Relaxed structures from a DFT study of interstitial Cr in MoS2 (P63/mmc)

They can include metastable forms and reference structures, such as a clean host or a free molecule. Learned potentials proposed many of the starting structures, and made any amorphous part.

A periodic cell (CrMo38S76, charge +2, atomic moments summing to 3.5 μB), relaxed in r2SCAN+rVV10:
115
Lattice="-11.1062 -8.2442 0 1.5866 -13.7404 0 -3.1732 -5.4962 12.4361" pbc="T T T"
Cr -0.002 -0.001 0
S -7.894 -21.04 1.599
S -9.512 -18.315 1.575
S -6.332 -18.308 1.578
S -7.927 -15.575 1.567
S -4.757 -15.565 1.568
S -1.59 -15.568 1.572
S -9.514 -12.833 1.563
S -6.353 -12.82 1.566
S -3.188 -12.816 1.566
S 0.008 -12.809 1.584
S -11.094 -10.063 1.583
S -7.927 -10.068 1.575
S -4.766 -10.068 1.567
S -1.593 -10.063 1.564
S -6.334 -7.317 1.577
S -3.175 -7.324 1.565
S 0.001 -7.332 1.563
S -4.755 -4.573 1.57
S -1.591 -4.588 1.564
Mo -9.509 -20.134 3.147
Mo -6.318 -20.132 3.147
Mo -7.926 -17.399 3.13
Mo -4.751 -17.392 3.129
Mo -9.517 -14.658 3.118
Mo -6.345 -14.65 3.122
Mo -0.009 -14.654 3.139
Mo -3.173 -14.646 3.125
Mo -11.105 -11.924 3.113
Mo -7.937 -11.904 3.124
Mo -4.766 -11.901 3.121
Mo -1.604 -11.893 3.118
Mo -9.501 -9.152 3.147
Mo -6.343 -9.152 3.13
Mo -3.174 -9.153 3.12
Mo 0.001 -9.159 3.123
Mo -4.751 -6.405 3.128
Mo -1.585 -6.413 3.118
Mo -3.167 -3.659 3.125
S -7.918 -21.056 4.697
S -9.518 -18.307 4.69
S -6.334 -18.302 4.693
S -3.165 -18.313 4.683
S -11.106 -15.572 4.675
S -7.931 -15.566 4.68
S -4.758 -15.56 4.682
S -1.591 -15.569 4.686
S -9.526 -12.829 4.676
S -6.35 -12.82 4.678
S -3.179 -12.812 4.679
S -0.011 -12.813 4.681
S -11.106 -10.085 4.677
S -7.926 -10.077 4.69
S -4.758 -10.072 4.68
S -1.593 -10.073 4.678
S -6.33 -7.322 4.693
S -3.167 -7.326 4.679
S -1.58 -4.583 4.677
S -6.364 -20.159 7.743
S -4.767 -17.404 7.746
S -6.359 -9.179 7.743
S -3.175 -9.173 7.746
S -4.775 -6.425 7.739
S -11.113 -22.898 7.759
S -9.527 -20.155 7.757
S -11.1 -17.407 7.758
S -7.935 -17.409 7.756
S -1.587 -17.396 7.759
S -12.682 -14.668 7.755
S -9.514 -14.669 7.757
S -6.343 -14.661 7.758
S -3.167 -14.652 7.761
S -11.102 -11.912 7.75
S -7.935 -11.921 7.754
S -4.761 -11.915 7.756
S -1.587 -11.909 7.761
S -9.528 -9.168 7.753
Mo -9.526 -23.822 9.311
Mo -11.108 -21.068 9.318
Mo -7.942 -21.076 9.308
Mo -12.694 -18.322 9.313
Mo -9.519 -18.328 9.316
Mo -6.35 -18.329 9.306
Mo -3.192 -18.329 9.289
Mo -11.089 -15.588 9.319
Mo -7.927 -15.58 9.315
Mo -4.756 -15.577 9.312
Mo -1.588 -15.557 9.323
Mo -12.684 -12.827 9.297
Mo -9.52 -12.835 9.311
Mo -6.347 -12.831 9.313
Mo -3.176 -12.823 9.319
Mo -7.942 -10.089 9.307
Mo -4.766 -10.081 9.306
Mo -6.375 -7.349 9.289
Mo -3.184 -7.347 9.289
S -4.799 -6.441 10.837
S -11.102 -22.892 10.872
S -7.938 -22.908 10.866
S -9.518 -20.157 10.871
S -6.359 -20.164 10.858
S -12.694 -20.149 10.873
S -11.1 -17.418 10.872
S -7.927 -17.413 10.869
S -4.765 -17.413 10.861
S -1.599 -17.418 10.853
S -12.701 -14.672 10.852
S -9.505 -14.665 10.871
S -6.34 -14.661 10.87
S -3.179 -14.648 10.873
S -11.103 -11.913 10.865
S -7.936 -11.916 10.868
S -4.766 -11.905 10.869
S -6.361 -9.173 10.858
S -3.181 -9.166 10.861

A periodic cell (CrMo38S76, atomic moments summing to 3.3 μB), relaxed in r2SCAN+rVV10:
115
Lattice="-11.1062 -8.2442 0 1.5866 -13.7404 0 -3.1732 -5.4962 12.4361" pbc="T T T"
Cr -7.996 -6.428 0.442
S -8.07 -21.148 1.584
S -9.526 -18.315 1.619
S -6.339 -18.222 1.624
S -7.939 -15.564 1.617
S -4.75 -15.562 1.617
S -1.582 -15.568 1.611
S -9.521 -12.822 1.606
S -6.345 -12.826 1.609
S -3.171 -12.821 1.607
S -0.013 -12.819 1.617
S -11.112 -10.085 1.616
S -7.935 -10.085 1.619
S -4.76 -10.082 1.617
S -1.59 -10.071 1.61
S -6.274 -7.363 1.627
S -3.168 -7.322 1.617
S 0 -7.324 1.608
S -4.755 -4.574 1.622
S -1.587 -4.577 1.61
Mo -9.548 -20.137 3.188
Mo -6.342 -20.132 3.189
Mo -7.954 -17.391 3.189
Mo -4.737 -17.386 3.19
Mo -6.344 -14.653 3.168
Mo -0.001 -14.653 3.171
Mo -9.522 -14.649 3.167
Mo -3.168 -14.648 3.169
Mo -11.109 -11.909 3.169
Mo -7.935 -11.914 3.166
Mo -4.756 -11.911 3.167
Mo -1.592 -11.905 3.17
Mo -9.524 -9.196 3.19
Mo -6.352 -9.189 3.189
Mo -3.175 -9.158 3.168
Mo -0.004 -9.155 3.167
Mo -4.74 -6.396 3.189
Mo -1.584 -6.41 3.167
Mo -3.17 -3.659 3.17
S -7.928 -21.065 4.722
S -9.535 -18.307 4.739
S -6.345 -18.308 4.734
S -3.16 -18.31 4.742
S -11.106 -15.568 4.721
S -7.937 -15.557 4.729
S -4.753 -15.555 4.733
S -1.586 -15.568 4.724
S -9.52 -12.824 4.723
S -6.345 -12.825 4.721
S -3.173 -12.82 4.726
S -0.012 -12.822 4.735
S -11.117 -10.083 4.736
S -7.932 -10.095 4.739
S -4.754 -10.085 4.73
S -1.589 -10.071 4.723
S -6.348 -7.329 4.727
S -3.163 -7.328 4.73
S -1.587 -4.58 4.723
S -11.133 -22.869 7.709
S -1.624 -17.399 7.71
S -12.707 -14.693 7.71
S -9.507 -14.695 7.71
S -11.106 -11.909 7.675
S -7.894 -11.904 7.708
S -9.494 -9.13 7.705
S -9.52 -20.142 7.752
S -6.34 -20.145 7.758
S -11.109 -17.418 7.754
S -7.929 -17.415 7.759
S -4.769 -17.405 7.76
S -6.338 -14.663 7.754
S -3.183 -14.649 7.755
S -4.749 -11.908 7.76
S -1.595 -11.899 7.76
S -6.335 -9.156 7.753
S -3.179 -9.17 7.76
S -4.769 -6.418 7.753
Mo -9.519 -23.776 9.215
Mo -12.725 -12.844 9.22
Mo -9.485 -12.844 9.219
Mo -11.11 -21.063 9.302
Mo -7.93 -21.065 9.3
Mo -12.696 -18.318 9.32
Mo -9.52 -18.319 9.316
Mo -6.347 -18.322 9.321
Mo -3.178 -18.321 9.303
Mo -11.108 -15.57 9.284
Mo -7.931 -15.578 9.302
Mo -4.758 -15.575 9.316
Mo -1.582 -15.575 9.283
Mo -6.341 -12.824 9.302
Mo -3.171 -12.824 9.319
Mo -7.937 -10.079 9.282
Mo -4.761 -10.08 9.319
Mo -6.35 -7.329 9.315
Mo -3.176 -7.332 9.303
S -11.095 -11.902 10.666
S -11.088 -22.912 10.828
S -7.951 -22.914 10.827
S -1.566 -17.415 10.831
S -12.691 -14.635 10.831
S -9.522 -14.637 10.829
S -7.952 -11.917 10.829
S -12.688 -20.154 10.873
S -9.52 -20.157 10.865
S -6.351 -20.159 10.874
S -11.107 -17.388 10.865
S -7.935 -17.4 10.873
S -4.754 -17.407 10.873
S -6.35 -14.655 10.865
S -3.158 -14.667 10.864
S -4.765 -11.914 10.874
S -6.364 -9.169 10.864
S -3.177 -9.155 10.874
S -4.758 -6.412 10.866

A periodic cell (CrMo38S76, charge -1, atomic moments summing to 2.5 μB), relaxed in r2SCAN+rVV10:
115
Lattice="-11.1062 -8.2442 0 1.5866 -13.7404 0 -3.1732 -5.4962 12.4361" pbc="T T T"
Cr -7.982 -6.408 0.483
S -8.059 -21.141 1.574
S -9.529 -18.315 1.624
S -6.343 -18.206 1.601
S -7.938 -15.567 1.625
S -4.752 -15.566 1.623
S -1.584 -15.573 1.618
S -9.52 -12.823 1.615
S -6.347 -12.828 1.616
S -3.172 -12.826 1.613
S -0.011 -12.823 1.622
S -11.11 -10.084 1.623
S -7.935 -10.081 1.624
S -4.76 -10.086 1.623
S -1.59 -10.076 1.616
S -6.27 -7.371 1.609
S -3.167 -7.327 1.623
S 0.001 -7.326 1.613
S -4.76 -4.578 1.626
S -1.588 -4.58 1.616
Mo -6.31 -20.153 3.205
Mo -9.553 -20.133 3.196
Mo -7.965 -17.392 3.198
Mo -4.742 -17.389 3.195
Mo -9.52 -14.652 3.175
Mo -6.344 -14.655 3.175
Mo -3.171 -14.652 3.176
Mo -0.002 -14.656 3.176
Mo -11.109 -11.911 3.176
Mo -7.933 -11.912 3.173
Mo -4.756 -11.916 3.174
Mo -1.592 -11.911 3.176
Mo -9.523 -9.188 3.194
Mo -6.349 -9.184 3.195
Mo -3.173 -9.163 3.173
Mo -0.006 -9.157 3.173
Mo -4.744 -6.405 3.192
Mo -1.582 -6.413 3.173
Mo -3.173 -3.664 3.175
S -7.924 -21.057 4.724
S -9.538 -18.309 4.746
S -6.351 -18.317 4.737
S -3.163 -18.316 4.747
S -11.106 -15.571 4.729
S -7.935 -15.56 4.739
S -4.756 -15.56 4.741
S -1.587 -15.573 4.73
S -9.52 -12.824 4.73
S -6.345 -12.825 4.73
S -3.173 -12.825 4.733
S -0.013 -12.825 4.741
S -11.115 -10.082 4.74
S -7.932 -10.091 4.744
S -4.752 -10.088 4.736
S -1.589 -10.075 4.729
S -6.333 -7.339 4.745
S -3.162 -7.332 4.735
S -1.588 -4.582 4.729
S -11.131 -22.872 7.731
S -1.622 -17.396 7.732
S -12.705 -14.69 7.73
S -9.51 -14.693 7.727
S -11.106 -11.909 7.701
S -7.893 -11.901 7.727
S -9.495 -9.131 7.726
S -9.52 -20.143 7.772
S -6.341 -20.144 7.777
S -11.11 -17.416 7.774
S -7.93 -17.414 7.778
S -4.769 -17.403 7.779
S -6.339 -14.661 7.773
S -3.183 -14.648 7.775
S -4.749 -11.907 7.779
S -1.594 -11.899 7.78
S -6.335 -9.155 7.773
S -3.177 -9.168 7.78
S -4.767 -6.415 7.773
Mo -9.516 -23.778 9.241
Mo -12.725 -12.843 9.245
Mo -9.482 -12.843 9.239
Mo -11.109 -21.064 9.322
Mo -7.93 -21.067 9.32
Mo -12.695 -18.318 9.34
Mo -9.52 -18.318 9.335
Mo -6.347 -18.321 9.34
Mo -3.177 -18.319 9.323
Mo -11.107 -15.567 9.304
Mo -7.934 -15.575 9.32
Mo -4.759 -15.573 9.336
Mo -1.583 -15.574 9.304
Mo -6.342 -12.822 9.322
Mo -3.172 -12.823 9.34
Mo -7.938 -10.079 9.302
Mo -4.761 -10.078 9.338
Mo -6.35 -7.328 9.334
Mo -3.173 -7.329 9.322
S -11.093 -11.911 10.719
S -11.086 -22.913 10.851
S -7.952 -22.915 10.852
S -12.687 -20.154 10.895
S -9.52 -20.157 10.885
S -6.352 -20.158 10.893
S -11.106 -17.386 10.886
S -7.936 -17.398 10.892
S -4.755 -17.405 10.893
S -1.566 -17.413 10.853
S -6.351 -14.654 10.885
S -3.159 -14.665 10.886
S -12.689 -14.633 10.854
S -9.523 -14.633 10.851
S -7.953 -11.917 10.852
S -4.765 -11.912 10.894
S -6.364 -9.168 10.883
S -3.176 -9.153 10.894
S -4.758 -6.411 10.886

A periodic cell (CrMo38S76, charge +1, atomic moments summing to 4.3 μB), relaxed in r2SCAN+rVV10:
115
Lattice="-11.1062 -8.2442 0 1.5866 -13.7404 0 -3.1732 -5.4962 12.4361" pbc="T T T"
Cr -0.001 -0.001 0
S -7.91 -21.053 1.596
S -9.518 -18.316 1.581
S -6.336 -18.311 1.581
S -7.93 -15.574 1.576
S -4.756 -15.564 1.576
S -1.587 -15.569 1.581
S -9.519 -12.833 1.582
S -6.352 -12.82 1.577
S -3.183 -12.815 1.581
S -0.023 -12.807 1.596
S -11.106 -10.102 1.597
S -7.933 -10.074 1.581
S -4.765 -10.07 1.579
S -1.595 -10.068 1.582
S -6.338 -7.32 1.582
S -3.173 -7.325 1.577
S 0 -7.331 1.579
S -4.754 -4.574 1.579
S -1.586 -4.587 1.583
Mo -9.519 -20.139 3.148
Mo -6.326 -20.137 3.149
Mo -7.929 -17.403 3.135
Mo -4.754 -17.395 3.134
Mo -9.517 -14.661 3.134
Mo -6.346 -14.653 3.131
Mo -0.009 -14.658 3.149
Mo -3.173 -14.649 3.135
Mo -7.936 -11.908 3.136
Mo -4.768 -11.904 3.134
Mo -1.607 -11.893 3.149
Mo -9.511 -9.163 3.149
Mo -6.348 -9.155 3.136
Mo -3.178 -9.153 3.135
Mo -0.001 -9.16 3.136
Mo -4.754 -6.408 3.135
Mo -1.588 -6.415 3.135
Mo -3.17 -3.661 3.136
Mo -11.106 -11.93 3.15
S -7.925 -21.061 4.696
S -9.517 -18.313 4.695
S -6.336 -18.308 4.696
S -3.17 -18.315 4.69
S -11.105 -15.574 4.69
S -7.928 -15.572 4.689
S -4.759 -15.564 4.689
S -1.591 -15.57 4.695
S -9.516 -12.835 4.697
S -6.35 -12.823 4.689
S -3.186 -12.817 4.696
S -0.008 -12.816 4.696
S -11.107 -10.083 4.696
S -7.93 -10.077 4.696
S -4.764 -10.072 4.69
S -1.594 -10.065 4.697
S -6.336 -7.323 4.697
S -3.173 -7.325 4.692
S -1.59 -4.588 4.697
S -11.103 -22.893 7.739
S -9.52 -20.156 7.744
S -6.357 -20.158 7.739
S -11.099 -17.416 7.739
S -7.929 -17.409 7.746
S -4.763 -17.404 7.74
S -1.586 -17.398 7.74
S -12.685 -14.665 7.74
S -9.507 -14.664 7.74
S -6.342 -14.658 7.747
S -3.177 -14.646 7.739
S -11.102 -11.911 7.741
S -7.934 -11.917 7.747
S -4.765 -11.909 7.747
S -1.588 -11.907 7.746
S -9.523 -9.166 7.746
S -6.356 -9.173 7.74
S -3.175 -9.168 7.741
S -4.768 -6.42 7.74
Mo -9.523 -23.82 9.3
Mo -11.105 -21.066 9.301
Mo -7.939 -21.073 9.301
Mo -12.691 -18.321 9.3
Mo -9.515 -18.328 9.301
Mo -6.345 -18.326 9.3
Mo -3.182 -18.318 9.287
Mo -11.086 -15.588 9.287
Mo -7.925 -15.577 9.302
Mo -4.756 -15.573 9.3
Mo -1.587 -15.551 9.286
Mo -12.684 -12.823 9.287
Mo -9.519 -12.832 9.301
Mo -6.347 -12.828 9.305
Mo -3.176 -12.82 9.302
Mo -7.938 -10.086 9.302
Mo -4.764 -10.078 9.301
Mo -6.367 -7.343 9.287
Mo -3.174 -7.342 9.288
S -1.587 -17.379 10.839
S -12.67 -14.674 10.84
S -4.783 -6.428 10.84
S -11.106 -22.894 10.854
S -7.939 -22.907 10.857
S -12.693 -20.15 10.857
S -9.52 -20.156 10.859
S -6.355 -20.161 10.854
S -11.098 -17.413 10.854
S -7.928 -17.411 10.857
S -4.76 -17.406 10.855
S -9.51 -14.666 10.855
S -6.341 -14.66 10.86
S -3.174 -14.648 10.854
S -11.106 -11.912 10.855
S -7.937 -11.916 10.86
S -4.763 -11.907 10.86
S -6.357 -9.17 10.855
S -3.175 -9.165 10.855

A periodic cell (CrMo18S36, charge +2, atomic moments summing to 3.3 μB), relaxed in r2SCAN+rVV10:
55
Lattice="9.5196 0 0 4.7598 8.2442 0 0 0 12.4361" pbc="T T T"
S 1.542 0.898 1.446
S 4.736 0.905 1.43
S 7.93 0.9 1.446
S 3.146 3.673 1.445
S 6.327 3.674 1.447
S 7.889 6.386 1.445
S 11.102 6.385 1.443
S 9.497 3.654 1.468
S 4.735 6.402 1.469
Mo 3.112 1.837 2.968
Mo 6.352 1.837 2.968
Mo 9.493 1.816 3.018
Mo 4.732 4.563 3.015
Mo 7.904 4.568 3.018
Mo 11.082 4.567 3.017
Mo 6.32 7.315 3.016
Mo 9.493 7.272 2.966
Mo 12.662 7.316 3.015
S 4.736 0.899 4.387
S 1.567 0.913 4.562
S 7.905 0.913 4.561
S 3.147 3.649 4.564
S 6.325 3.649 4.562
S 9.498 3.655 4.575
S 4.735 6.402 4.572
S 7.918 6.403 4.561
S 11.076 6.401 4.563
Cr 4.741 0.937 6.609
S 4.754 4.604 7.848
S 11.102 4.601 7.847
S 6.34 7.349 7.85
S 12.689 7.347 7.848
S 3.099 1.894 7.881
S 6.403 1.888 7.878
S 9.514 1.85 7.855
S 7.928 4.601 7.853
S 9.515 7.276 7.881
Mo 1.569 0.933 9.414
Mo 4.759 0.942 9.422
Mo 7.948 0.933 9.413
Mo 3.171 3.712 9.415
Mo 6.348 3.707 9.414
Mo 9.521 3.689 9.405
Mo 4.76 6.438 9.394
Mo 7.917 6.426 9.413
Mo 11.123 6.426 9.413
S 3.162 1.859 10.96
S 6.348 1.857 10.961
S 9.515 1.857 10.968
S 4.756 4.612 10.966
S 7.933 4.601 10.967
S 11.098 4.601 10.969
S 6.332 7.344 10.965
S 9.516 7.343 10.961
S 12.697 7.344 10.965

A periodic cell (CrMo18S36, charge +1, atomic moments summing to 4.1 μB), relaxed in r2SCAN+rVV10:
55
Lattice="9.5196 0 0 4.7598 8.2442 0 0 0 12.4361" pbc="T T T"
S 1.578 0.904 1.421
S 4.731 0.901 1.425
S 7.911 0.891 1.44
S 3.151 3.636 1.424
S 6.328 3.644 1.423
S 9.495 3.646 1.423
S 4.736 6.393 1.439
S 7.913 6.389 1.422
S 11.091 6.396 1.441
Mo 3.151 1.811 2.992
Mo 6.305 1.817 2.976
Mo 9.516 1.816 2.972
Mo 4.736 4.535 2.974
Mo 11.084 4.537 2.975
Mo 7.908 4.556 2.986
Mo 6.341 7.318 2.971
Mo 9.48 7.318 2.974
Mo 12.671 7.304 2.987
S 1.572 0.899 4.541
S 4.736 0.899 4.545
S 7.917 0.99 4.532
S 3.154 3.64 4.545
S 6.325 3.642 4.541
S 9.502 3.641 4.538
S 4.828 6.345 4.529
S 11.007 6.347 4.537
S 7.913 6.396 4.537
Cr 12.69 7.308 5.786
S 3.144 1.828 7.835
S 6.325 1.824 7.845
S 9.479 1.822 7.846
S 4.732 4.586 7.845
S 7.901 4.574 7.832
S 11.074 4.587 7.847
S 6.306 7.316 7.847
S 9.499 7.315 7.848
S 12.66 7.322 8.013
Mo 1.559 0.914 9.392
Mo 4.737 0.912 9.393
Mo 7.906 0.952 9.445
Mo 3.147 3.667 9.393
Mo 6.316 3.66 9.391
Mo 9.495 3.66 9.39
Mo 4.765 6.392 9.446
Mo 7.906 6.412 9.39
Mo 11.047 6.392 9.447
S 3.145 1.828 10.938
S 7.902 4.574 10.938
S 6.299 1.841 10.964
S 9.51 1.841 10.964
S 4.734 4.552 10.964
S 11.071 4.551 10.963
S 6.34 7.332 10.963
S 9.466 7.329 10.964
S 12.663 7.323 10.983

A periodic cell (CrMo18S36, charge +2, net moment 4 μB), relaxed in HSE06:
55
Lattice="9.5196 0 0 4.7598 8.2442 0 0 0 12.4361" pbc="T T T"
S 1.615 0.939 1.633
S 4.753 0.916 1.599
S 7.941 0.925 1.611
S 3.166 3.662 1.596
S 6.346 3.667 1.583
S 9.518 3.669 1.603
S 4.766 6.432 1.608
S 7.934 6.414 1.603
S 11.098 6.411 1.604
Mo 3.189 1.843 3.143
Mo 6.33 1.838 3.119
Mo 4.755 4.567 3.114
Mo 7.922 4.576 3.131
Mo 11.102 4.578 3.136
Mo 9.514 7.327 3.138
Mo 12.678 7.324 3.145
Mo 9.521 1.844 3.155
Mo 6.356 7.329 3.153
S 1.598 0.926 4.679
S 4.769 0.922 4.672
S 7.92 0.924 4.666
S 3.183 3.675 4.669
S 6.331 3.66 4.66
S 9.514 3.674 4.675
S 4.757 6.402 4.663
S 7.935 6.406 4.675
S 11.102 6.412 4.674
S 3.177 1.833 7.755
S 6.344 1.838 7.754
S 9.522 1.842 7.767
S 4.766 4.571 7.754
S 7.948 4.584 7.77
S 11.096 4.569 7.76
S 6.359 7.321 7.763
S 9.509 7.322 7.758
S 12.681 7.319 7.75
Mo 1.601 0.92 9.285
Mo 4.765 0.917 9.292
Mo 7.923 0.916 9.276
Mo 3.177 3.666 9.293
Mo 6.357 3.668 9.298
Mo 9.524 3.677 9.315
Mo 4.758 6.4 9.275
Mo 7.949 6.406 9.31
Mo 11.09 6.401 9.287
S 3.181 1.833 10.825
S 6.345 1.83 10.826
S 9.513 1.812 10.822
S 4.76 4.575 10.826
S 7.932 4.578 10.846
S 11.113 4.582 10.833
S 6.338 7.319 10.819
S 9.526 7.328 10.831
S 12.664 7.305 10.796
Cr 14.277 8.243 12.433

A periodic cell (CrMo18S36, charge +1, net moment 5 μB), relaxed in HSE06:
55
Lattice="9.5196 0 0 4.7598 8.2442 0 0 0 12.4361" pbc="T T T"
S 1.602 0.93 1.63
S 4.761 0.926 1.621
S 7.915 0.934 1.629
S 3.177 3.667 1.621
S 6.345 3.668 1.62
S 9.52 3.672 1.616
S 4.763 6.392 1.63
S 7.936 6.415 1.616
S 11.104 6.416 1.615
Mo 11.105 4.581 3.15
Mo 9.517 7.331 3.15
Mo 3.18 1.839 3.16
Mo 6.331 1.84 3.163
Mo 9.516 1.842 3.159
Mo 4.756 4.565 3.164
Mo 7.929 4.581 3.151
Mo 6.35 7.324 3.159
Mo 12.683 7.325 3.157
S 1.589 0.921 4.685
S 4.759 0.921 4.692
S 7.93 0.921 4.685
S 3.172 3.666 4.693
S 6.35 3.669 4.695
S 9.521 3.671 4.686
S 4.759 6.412 4.686
S 7.937 6.415 4.685
S 11.105 6.416 4.684
S 3.174 1.829 7.745
S 6.342 1.829 7.744
S 9.52 1.832 7.743
S 4.758 4.573 7.744
S 7.929 4.575 7.735
S 11.106 4.578 7.736
S 6.349 7.323 7.744
S 9.52 7.323 7.737
S 12.69 7.323 7.744
Mo 1.596 0.919 9.272
Mo 4.762 0.913 9.28
Mo 7.928 0.92 9.27
Mo 3.174 3.663 9.279
Mo 6.349 3.663 9.278
Mo 9.523 3.679 9.266
Mo 4.763 6.402 9.271
Mo 7.948 6.404 9.267
Mo 11.098 6.405 9.269
S 3.175 1.829 10.814
S 6.343 1.829 10.813
S 9.516 1.852 10.799
S 4.759 4.572 10.813
S 7.934 4.576 10.809
S 11.102 4.577 10.809
S 6.363 7.31 10.8
S 9.518 7.318 10.808
S 12.677 7.314 10.8
Cr 9.518 -0.001 12.433

A periodic cell (CrMo18S36, net moment 4 μB), relaxed in HSE06:
55
Lattice="9.5196 0 0 4.7598 8.2442 0 0 0 12.4361" pbc="T T T"
Cr 3.164 1.854 0.416
S 1.507 0.848 1.695
S 4.834 0.856 1.693
S 7.929 0.927 1.689
S 6.344 3.659 1.683
S 9.526 3.659 1.679
S 3.181 3.815 1.666
S 4.763 6.423 1.673
S 7.934 6.375 1.677
S 11.105 6.419 1.677
Mo 6.348 1.84 3.227
Mo 9.505 1.838 3.225
Mo 3.158 1.926 3.184
Mo 4.774 4.61 3.222
Mo 7.934 4.558 3.21
Mo 11.097 4.602 3.218
Mo 6.349 7.247 3.23
Mo 9.504 7.256 3.225
Mo 12.689 7.326 3.213
S 1.623 0.908 4.715
S 4.715 0.911 4.718
S 3.177 3.698 4.747
S 9.524 3.661 4.75
S 7.93 0.918 4.752
S 6.349 3.663 4.751
S 4.753 6.418 4.766
S 7.936 6.371 4.757
S 11.108 6.415 4.755
S 3.174 1.833 7.671
S 6.37 1.84 7.692
S 9.497 1.837 7.691
S 4.782 4.596 7.693
S 7.935 4.578 7.717
S 11.087 4.594 7.692
S 6.342 7.304 7.691
S 9.524 7.305 7.691
S 12.691 7.327 7.719
Mo 1.564 0.903 9.191
Mo 4.791 0.903 9.193
Mo 7.937 0.92 9.246
Mo 3.177 3.7 9.191
Mo 6.349 3.665 9.243
Mo 9.527 3.663 9.243
Mo 4.767 6.414 9.245
Mo 7.937 6.418 9.242
Mo 11.105 6.412 9.245
S 3.17 1.832 10.619
S 6.336 1.823 10.769
S 9.532 1.822 10.768
S 4.749 4.574 10.768
S 7.935 4.579 10.779
S 11.118 4.573 10.769
S 6.347 7.34 10.767
S 9.521 7.34 10.769
S 12.692 7.325 10.782

A periodic cell (CrMo18S36, charge -1, net moment 3 μB), relaxed in HSE06:
55
Lattice="9.5196 0 0 4.7598 8.2442 0 0 0 12.4361" pbc="T T T"
Cr 3.155 1.825 0.417
S 1.471 0.847 1.651
S 4.854 0.868 1.673
S 7.935 0.923 1.674
S 6.349 3.667 1.672
S 9.511 3.671 1.664
S 3.182 3.778 1.668
S 4.764 6.416 1.672
S 7.935 6.394 1.663
S 11.105 6.414 1.671
Mo 6.365 1.845 3.215
Mo 3.178 1.856 3.161
Mo 9.49 1.855 3.213
Mo 4.781 4.597 3.214
Mo 7.93 4.574 3.2
Mo 11.077 4.593 3.208
Mo 6.354 7.275 3.215
Mo 9.509 7.284 3.21
Mo 12.687 7.324 3.202
S 1.611 0.923 4.707
S 4.742 0.916 4.712
S 7.935 0.915 4.747
S 3.171 3.663 4.718
S 6.354 3.669 4.745
S 9.512 3.672 4.742
S 4.758 6.417 4.748
S 7.936 6.393 4.745
S 11.105 6.412 4.738
S 6.373 1.845 7.714
S 9.507 1.833 7.708
S 3.209 1.851 7.71
S 4.787 4.601 7.713
S 7.93 4.578 7.726
S 11.058 4.604 7.686
S 6.345 7.317 7.708
S 9.518 7.269 7.683
S 12.681 7.322 7.733
Mo 4.828 0.818 9.206
Mo 1.576 0.91 9.207
Mo 3.133 3.772 9.206
Mo 7.94 0.915 9.256
Mo 6.361 3.678 9.257
Mo 9.519 3.669 9.254
Mo 4.763 6.423 9.255
Mo 7.939 6.409 9.255
Mo 11.08 6.396 9.257
S 3.215 1.855 10.608
S 6.345 1.824 10.775
S 9.537 1.819 10.776
S 4.755 4.588 10.777
S 7.931 4.578 10.795
S 11.087 4.583 10.801
S 6.347 7.349 10.776
S 9.515 7.304 10.806
S 12.683 7.322 10.788

A periodic cell (CrMo18S36, charge -2, net moment 4 μB), relaxed in HSE06:
55
Lattice="9.5196 0 0 4.7598 8.2442 0 0 0 12.4361" pbc="T T T"
Cr 9.518 0 0
S 1.604 0.932 1.638
S 4.762 0.922 1.628
S 7.908 0.941 1.636
S 3.183 3.675 1.634
S 6.342 3.681 1.633
S 9.519 3.664 1.612
S 7.966 6.396 1.581
S 11.081 6.391 1.592
S 4.763 6.441 1.656
Mo 11.082 4.578 3.15
Mo 9.514 7.309 3.146
Mo 3.186 1.838 3.164
Mo 6.324 1.849 3.169
Mo 9.509 1.855 3.162
Mo 4.761 4.567 3.176
Mo 7.953 4.589 3.15
Mo 6.46 7.301 3.163
Mo 12.582 7.315 3.162
S 1.586 0.922 4.683
S 4.757 0.912 4.687
S 7.924 0.929 4.684
S 3.168 3.67 4.69
S 6.357 3.68 4.694
S 9.517 3.663 4.694
S 7.972 6.394 4.718
S 11.073 6.39 4.707
S 4.762 6.455 4.661
S 3.206 1.854 7.723
S 6.307 1.85 7.711
S 4.762 4.581 7.735
S 7.922 4.564 7.736
S 11.11 4.574 7.739
S 6.355 7.315 7.745
S 9.522 7.332 7.743
S 12.693 7.322 7.746
S 9.517 1.79 7.768
Mo 1.696 0.928 9.267
Mo 4.764 0.935 9.283
Mo 7.819 0.944 9.266
Mo 3.196 3.667 9.279
Mo 6.326 3.655 9.279
Mo 9.518 3.677 9.254
Mo 4.771 6.389 9.267
Mo 7.955 6.395 9.261
Mo 11.093 6.406 9.266
S 6.312 1.849 10.848
S 9.516 1.802 10.773
S 3.198 1.853 10.837
S 4.76 4.58 10.817
S 7.937 4.563 10.797
S 11.096 4.569 10.796
S 6.37 7.303 10.793
S 9.517 7.322 10.802
S 12.676 7.313 10.791
